Relaxed structures: ZnWO4

A uniaxial stress strained ZnWO4 along [001]. Positive strain is tensile. The atoms and the rest of the lattice relaxed, so that the only stress is the imposed one.

ZnWO4 (P2/c), -1% uniaxial strain along [001], relaxed in HSE06 (VASP):
{"group": "P2/c", "cell": {"a": 4.721, "b": 5.769, "c": 4.881, "beta": 90.83}, "sites": [["O", "4g", 0.2456, 0.1266, 0.0975], ["O", "4g", 0.2859, 0.3956, 0.5637], ["W", "2f", 0.5, 0.3183, 0.25], ["Zn", "2e", 0, 0.1829, 0.75]]}

ZnWO4 (P2/c), -1% uniaxial strain along [001], relaxed in PBEsol (VASP):
{"group": "P2/c", "cell": {"a": 4.688, "b": 5.738, "c": 4.878, "beta": 90.58}, "sites": [["O", "4g", 0.2425, 0.1235, 0.0962], ["O", "4g", 0.2828, 0.3952, 0.5671], ["W", "2f", 0.5, 0.3189, 0.25], ["Zn", "2e", 0, 0.1775, 0.75]]}

ZnWO4 (P2/c), -1% uniaxial strain along [001], relaxed in r2SCAN (VASP):
{"group": "P2/c", "cell": {"a": 4.697, "b": 5.75, "c": 4.886, "beta": 90.54}, "sites": [["O", "4g", 0.2435, 0.1236, 0.0962], ["O", "4g", 0.2829, 0.3947, 0.5658], ["W", "2f", 0.5, 0.3175, 0.25], ["Zn", "2e", 0, 0.1777, 0.75]]}

ZnWO4 (P2/c), +1% uniaxial strain along [001], relaxed in HSE06 (VASP):
{"group": "P2/c", "cell": {"a": 4.689, "b": 5.722, "c": 4.979, "beta": 90.77}, "sites": [["O", "4g", 0.2446, 0.1266, 0.1009], ["O", "4g", 0.286, 0.3935, 0.5627], ["W", "2f", 0.5, 0.3205, 0.25], ["Zn", "2e", 0, 0.1792, 0.75]]}

ZnWO4 (P2/c), +1% uniaxial strain along [001], relaxed in PBEsol (VASP):
{"group": "P2/c", "cell": {"a": 4.656, "b": 5.697, "c": 4.976, "beta": 90.63}, "sites": [["O", "4g", 0.2416, 0.1239, 0.0989], ["O", "4g", 0.2829, 0.3929, 0.5656], ["W", "2f", 0.5, 0.3214, 0.25], ["Zn", "2e", 0, 0.1745, 0.75]]}

ZnWO4 (P2/c), +1% uniaxial strain along [001], relaxed in r2SCAN (VASP):
{"group": "P2/c", "cell": {"a": 4.665, "b": 5.71, "c": 4.984, "beta": 90.61}, "sites": [["O", "4g", 0.2425, 0.1238, 0.0987], ["O", "4g", 0.283, 0.3927, 0.5642], ["W", "2f", 0.5, 0.3196, 0.25], ["Zn", "2e", 0, 0.1762, 0.75]]}

ZnWO4 (P2/c), +2% uniaxial strain along [001], relaxed in HSE06 (VASP):
{"group": "P2/c", "cell": {"a": 4.675, "b": 5.7, "c": 5.029, "beta": 90.75}, "sites": [["O", "4g", 0.2442, 0.1267, 0.1026], ["O", "4g", 0.2861, 0.3924, 0.5622], ["W", "2f", 0.5, 0.3216, 0.25], ["Zn", "2e", 0, 0.1779, 0.75]]}

ZnWO4 (P2/c), +2% uniaxial strain along [001], relaxed in PBEsol (VASP):
{"group": "P2/c", "cell": {"a": 4.641, "b": 5.678, "c": 5.025, "beta": 90.64}, "sites": [["O", "4g", 0.2411, 0.1242, 0.1003], ["O", "4g", 0.283, 0.3918, 0.565], ["W", "2f", 0.5, 0.3227, 0.25], ["Zn", "2e", 0, 0.1731, 0.75]]}

ZnWO4 (P2/c), +2% uniaxial strain along [001], relaxed in r2SCAN (VASP):
{"group": "P2/c", "cell": {"a": 4.651, "b": 5.689, "c": 5.034, "beta": 90.62}, "sites": [["O", "4g", 0.2421, 0.124, 0.1002], ["O", "4g", 0.2831, 0.3917, 0.5636], ["W", "2f", 0.5, 0.3208, 0.25], ["Zn", "2e", 0, 0.1748, 0.75]]}

ZnWO4 (P2/c), +2% uniaxial strain along [001], other dimensions held, relaxed in HSE06 (VASP):
{"group": "P2/c", "cell": {"a": 4.704, "b": 5.742, "c": 5.029, "beta": 90.78}, "sites": [["O", "4g", 0.2448, 0.1285, 0.1025], ["O", "4g", 0.2873, 0.3926, 0.562], ["W", "2f", 0.5, 0.3217, 0.25], ["Zn", "2e", 0, 0.1794, 0.75]]}

ZnWO4 (P2/c), +2% uniaxial strain along [001], other dimensions held, relaxed in PBEsol (VASP):
{"group": "P2/c", "cell": {"a": 4.671, "b": 5.717, "c": 5.026, "beta": 90.62}, "sites": [["O", "4g", 0.2416, 0.1258, 0.1007], ["O", "4g", 0.2845, 0.3918, 0.5651], ["W", "2f", 0.5, 0.3227, 0.25], ["Zn", "2e", 0, 0.174, 0.75]]}

ZnWO4 (P2/c), +2% uniaxial strain along [001], other dimensions held, relaxed in r2SCAN (VASP):
{"group": "P2/c", "cell": {"a": 4.681, "b": 5.73, "c": 5.034, "beta": 90.61}, "sites": [["O", "4g", 0.2428, 0.1257, 0.1004], ["O", "4g", 0.2844, 0.3917, 0.5636], ["W", "2f", 0.5, 0.3208, 0.25], ["Zn", "2e", 0, 0.1759, 0.75]]}
